Relaxed structures: Pb6TeS2Se3

In Pb6TeS2Se3, every Pb atom was replaced by Ge, Cd, Sn or Hg. Each began in the structure of Pb6TeS2Se3, and the atoms and the lattice relaxed within its symmetry.

Pb6TeS2Se3 (Cm), relaxed in PBE (VASP):
{"group": "Cm", "cell": {"a": 17.26, "b": 4.295, "c": 10.739, "beta": 110.76}, "sites": [["Pb", "2a", 0.0041, 0.5, 0.4931], ["Pb", "2a", 0.0042, 0, 0.0014], ["Pb", "2a", 0.1686, 0.5, 0.335], ["Pb", "2a", 0.1744, 0, 0.8077], ["Pb", "2a", 0.3368, 0, 0.6577], ["Pb", "2a", 0.3479, 0.5, 0.1705], ["S", "2a", 0.0499, 0, 0.2862], ["S", "2a", 0.2178, 0.5, 0.6187], ["Se", "2a", 0.3246, 0, 0.3491], ["Se", "2a", 0.3757, 0, 0.9579], ["Se", "2a", 0.489, 0.5, 0.6726], ["Te", "2a", 0.1573, 0.5, 0.0085]]}

Pb6TeS2Se3 (Cm), relaxed in PBEsol (SIESTA):
{"group": "Cm", "cell": {"a": 16.78, "b": 4.234, "c": 10.513, "beta": 109.98}, "sites": [["Pb", "2a", 0.0068, 0, 0.9917], ["Pb", "2a", 0.0137, 0.5, 0.4868], ["Pb", "2a", 0.1758, 0.5, 0.3317], ["Pb", "2a", 0.1785, 0, 0.802], ["Pb", "2a", 0.3432, 0, 0.6524], ["Pb", "2a", 0.353, 0.5, 0.1675], ["S", "2a", 0.0447, 0, 0.2965], ["S", "2a", 0.2089, 0.5, 0.6213], ["Se", "2a", 0.319, 0, 0.3538], ["Se", "2a", 0.3697, 0, 0.9632], ["Se", "2a", 0.4831, 0.5, 0.6797], ["Te", "2a", 0.1539, 0.5, 0.012]]}

Ge6TeS2Se3 (Cm), relaxed in PBEsol (SIESTA) (doubtful: it relaxed to a cell whose proportions differ from the given one's by over 8%):
{"group": "Cm", "cell": {"a": 16.551, "b": 3.835, "c": 10.025, "beta": 115.58}, "sites": [["Ge", "2a", 0.0009, 0.5, 0.4957], ["Ge", "2a", 0.0012, 0, 0.0084], ["Ge", "2a", 0.1676, 0.5, 0.3364], ["Ge", "2a", 0.1677, 0, 0.8089], ["Ge", "2a", 0.3324, 0, 0.663], ["Ge", "2a", 0.345, 0.5, 0.1761], ["S", "2a", 0.0561, 0, 0.2846], ["S", "2a", 0.2215, 0.5, 0.6129], ["Se", "2a", 0.3272, 0, 0.3443], ["Se", "2a", 0.3797, 0, 0.9568], ["Se", "2a", 0.4907, 0.5, 0.6678], ["Te", "2a", 0.1602, 0.5, 0.0036]]}

Cd6TeS2Se3 (Cm), unstable to distortion according to a learned potential, relaxed in PBE (VASP):
{"group": "Cm", "cell": {"a": 20.382, "b": 4.064, "c": 8.244, "beta": 102.24}, "sites": [["Cd", "2a", 0.0035, 0.5, 0.4975], ["Cd", "2a", 0.023, 0, 0.0206], ["Cd", "2a", 0.1623, 0, 0.8378], ["Cd", "2a", 0.198, 0.5, 0.3693], ["Cd", "2a", 0.3339, 0.5, 0.1976], ["Cd", "2a", 0.369, 0, 0.6869], ["S", "2a", 0.2864, 0, 0.3997], ["S", "2a", 0.4546, 0.5, 0.7189], ["Se", "2a", 0.1177, 0.5, 0.0609], ["Se", "2a", 0.1333, 0.5, 0.6168], ["Se", "2a", 0.4665, 0.5, 0.2848], ["Te", "2a", 0.3015, 0, 0.9508]]}

Cd6TeS2Se3 (Cm), unstable to distortion according to a learned potential, relaxed in PBEsol (SIESTA):
{"group": "Cm", "cell": {"a": 19.875, "b": 3.97, "c": 8.163, "beta": 102.28}, "sites": [["Cd", "2a", 0.1327, 0.5, 0.3178], ["Cd", "2a", 0.1661, 0, 0.7971], ["Cd", "2a", 0.3043, 0, 0.6335], ["Cd", "2a", 0.3374, 0.5, 0.1583], ["Cd", "2a", 0.4794, 0.5, 0.9814], ["Cd", "2a", 0.4973, 0, 0.4943], ["S", "2a", 0.0439, 0, 0.286], ["S", "2a", 0.2136, 0.5, 0.6051], ["Se", "2a", 0.0319, 0, 0.713], ["Se", "2a", 0.3653, 0, 0.381], ["Se", "2a", 0.3821, 0, 0.9429], ["Te", "2a", 0.1962, 0.5, 0.0481]]}

Sn6TeS2Se3 (Cm), relaxed in PBEsol (SIESTA):
{"group": "Cm", "cell": {"a": 17.042, "b": 4.103, "c": 10.444, "beta": 113.35}, "sites": [["S", "2a", 0.0517, 0, 0.284], ["S", "2a", 0.2197, 0.5, 0.6194], ["Se", "2a", 0.3233, 0, 0.3499], ["Se", "2a", 0.3753, 0, 0.9624], ["Se", "2a", 0.4886, 0.5, 0.6693], ["Sn", "2a", 0.0024, 0, 0.001], ["Sn", "2a", 0.004, 0.5, 0.4908], ["Sn", "2a", 0.1697, 0.5, 0.3353], ["Sn", "2a", 0.173, 0, 0.8055], ["Sn", "2a", 0.3373, 0, 0.6604], ["Sn", "2a", 0.3479, 0.5, 0.1741], ["Te", "2a", 0.1574, 0.5, 0.0064]]}

Hg6TeS2Se3 (Cm), held on the lattice of Pb6TeS2Se3, relaxed in PBE (VASP):
{"group": "Cm", "cell": {"a": 17.253, "b": 4.298, "c": 10.731, "beta": 110.74}, "sites": [["Hg", "2a", 0.001, 0.5, 0.63], ["Hg", "2a", 0.1198, 0.5, 0.2367], ["Hg", "2a", 0.1635, 0, 0.5663], ["Hg", "2a", 0.2468, 0, 0.9429], ["Hg", "2a", 0.4137, 0.5, 0.299], ["Hg", "2a", 0.4249, 0.5, 0.9439], ["S", "2a", 0.0225, 0, 0.181], ["S", "2a", 0.2044, 0.5, 0.4866], ["Se", "2a", 0.0857, 0, 0.746], ["Se", "2a", 0.353, 0, 0.8102], ["Se", "2a", 0.3774, 0, 0.4134], ["Te", "2a", 0.2375, 0.5, 0.1025]]}

Hg6TeS2Se3 (Cm), held on the lattice of Pb6TeS2Se3, relaxed in PBEsol (SIESTA):
{"group": "Cm", "cell": {"a": 16.778, "b": 4.239, "c": 10.504, "beta": 110.02}, "sites": [["Hg", "2a", 0.1343, 0, 0.5638], ["Hg", "2a", 0.1371, 0.5, 0.2371], ["Hg", "2a", 0.2408, 0, 0.925], ["Hg", "2a", 0.4317, 0.5, 0.9371], ["Hg", "2a", 0.4364, 0.5, 0.3066], ["Hg", "2a", 0.4842, 0, 0.6442], ["S", "2a", 0.0368, 0, 0.173], ["S", "2a", 0.1844, 0.5, 0.4962], ["Se", "2a", 0.0708, 0, 0.7711], ["Se", "2a", 0.3558, 0, 0.7988], ["Se", "2a", 0.3814, 0, 0.4018], ["Te", "2a", 0.2567, 0.5, 0.1038]]}
